Relaxed structures: NaCuHf2Se5

In NaCuHf2Se5, a fraction x of the Na atoms was replaced by Li. Every composition used one cell of 18 atoms with 2 of these sites, and the atoms and the lattice relaxed.

NaCuHf2Se5 (Cmcm), relaxed in PBE (Quantum ESPRESSO):
{"group": "Cmcm", "cell": {"a": 3.814, "b": 14.087, "c": 16.366}, "sites": [["Cu", "4c", 0, 0.3132, 0.25], ["Hf", "8f", 0, 0.2144, 0.5994], ["Na", "4c", 0, 0.0255, 0.25], ["Se", "4c", 0, 0.2984, 0.75], ["Se", "8f", 0, 0.1581, 0.0583], ["Se", "8f", 0, 0.4154, 0.1306]]}
